Relaxed structures: Nb3Sn

The amount of Zr in Nb3Sn was varied, by putting it in place of one Nb atom in cells of 32, 16 and 8 atoms. In each cell the atoms and the lattice relaxed.

Nb3Sn (Pm-3n), relaxed in revTPSS (VASP):
{"group": "Pm-3n", "cell": {"a": 5.271}, "sites": [["Nb", "6c", 0, 0.5, 0.25], ["Sn", "2a", 0, 0, 0]]}

Nb3Sn (Pm-3n), relaxed in optB88-vdW (CP2K):
{"group": "Pm-3n", "cell": {"a": 5.346}, "sites": [["Nb", "6c", 0, 0.5, 0.25], ["Sn", "2a", 0, 0, 0]]}

Zr substituting for Nb in Nb3Sn (Pm-3n), 4.17% Zr, relaxed in r2SCAN (VASP):
{"group": "I-4m2", "cell": {"a": 10.659, "c": 10.577}, "sites": [["Nb", "2b", 0, 0, 0.5], ["Nb", "2c", 0, 0.5, 0.25], ["Nb", "2d", 0, 0.5, 0.75], ["Nb", "4e", 0, 0, 0.2588], ["Nb", "4f", 0, 0.5, 0.501], ["Nb", "16j", 0.1267, 0.2512, 0.1263], ["Nb", "16j", 0.1271, 0.2499, 0.6249], ["Sn", "8i", 0, 0.2517, 0.8741], ["Sn", "8i", 0, 0.2517, 0.3759], ["Zr", "2a", 0, 0, 0]]}

Zr substituting for Nb in Nb3Sn (Pm-3n), 4.17% Zr, relaxed in PBEsol (VASP):
{"group": "I-4m2", "cell": {"a": 10.566, "c": 10.476}, "sites": [["Nb", "2b", 0, 0, 0.5], ["Nb", "2c", 0, 0.5, 0.25], ["Nb", "2d", 0, 0.5, 0.75], ["Nb", "4e", 0, 0, 0.257], ["Nb", "4f", 0, 0.5, 0.5006], ["Nb", "16j", 0.1272, 0.25, 0.6249], ["Nb", "16j", 0.1275, 0.2511, 0.1259], ["Sn", "8i", 0, 0.2512, 0.3755], ["Sn", "8i", 0, 0.2518, 0.8742], ["Zr", "2a", 0, 0, 0]]}

Zr substituting for Nb in Nb3Sn (Pm-3n), 8.33% Zr, relaxed in r2SCAN (VASP):
{"group": "I-42m", "cell": {"a": 7.561, "c": 10.591}, "sites": [["Nb", "2a", 0, 0, 0], ["Nb", "4e", 0, 0, 0.2422], ["Nb", "16j", 0.1214, 0.3759, 0.8739], ["Sn", "8i", 0.2499, 0.2499, 0.6252], ["Zr", "2b", 0, 0, 0.5]]}

Zr substituting for Nb in Nb3Sn (Pm-3n), 8.33% Zr, relaxed in PBEsol (VASP):
{"group": "I-42m", "cell": {"a": 7.494, "c": 10.488}, "sites": [["Nb", "2a", 0, 0, 0], ["Nb", "4e", 0, 0, 0.2437], ["Nb", "16j", 0.1213, 0.3768, 0.8743], ["Sn", "8i", 0.2496, 0.2496, 0.1255], ["Zr", "2b", 0, 0, 0.5]]}

Zr substituting for Nb in Nb3Sn (Pm-3n), 16.7% Zr, relaxed in r2SCAN (VASP):
{"group": "P-4m2", "cell": {"a": 5.38, "c": 5.297}, "sites": [["Nb", "1d", 0, 0, 0.5], ["Nb", "4k", 0.2577, 0.5, 0.7479], ["Sn", "2g", 0, 0.5, 0.2528], ["Zr", "1a", 0, 0, 0]]}

Zr substituting for Nb in Nb3Sn (Pm-3n), 16.7% Zr, relaxed in PBEsol (VASP):
{"group": "P-4m2", "cell": {"a": 5.327, "c": 5.258}, "sites": [["Nb", "1d", 0, 0, 0.5], ["Nb", "4k", 0.2578, 0.5, 0.748], ["Sn", "2g", 0, 0.5, 0.253], ["Zr", "1a", 0, 0, 0]]}

Zr substituting for Nb in Nb3Sn (Pm-3n), 16.7% Zr, relaxed in revTPSS (VASP):
{"group": "P-4m2", "cell": {"a": 5.343, "c": 5.273}, "sites": [["Nb", "1d", 0, 0, 0.5], ["Nb", "4k", 0.2573, 0.5, 0.7483], ["Sn", "2g", 0, 0.5, 0.2531], ["Zr", "1a", 0, 0, 0]]}

Zr substituting for Nb in Nb3Sn (Pm-3n), 16.7% Zr, relaxed in optB88-vdW (CP2K):
{"group": "P-4m2", "cell": {"a": 5.41, "c": 5.367}, "sites": [["Nb", "1d", 0, 0, 0.5], ["Nb", "4k", 0.2561, 0.5, 0.7478], ["Sn", "2g", 0, 0.5, 0.2525], ["Zr", "1a", 0, 0, 0]]}
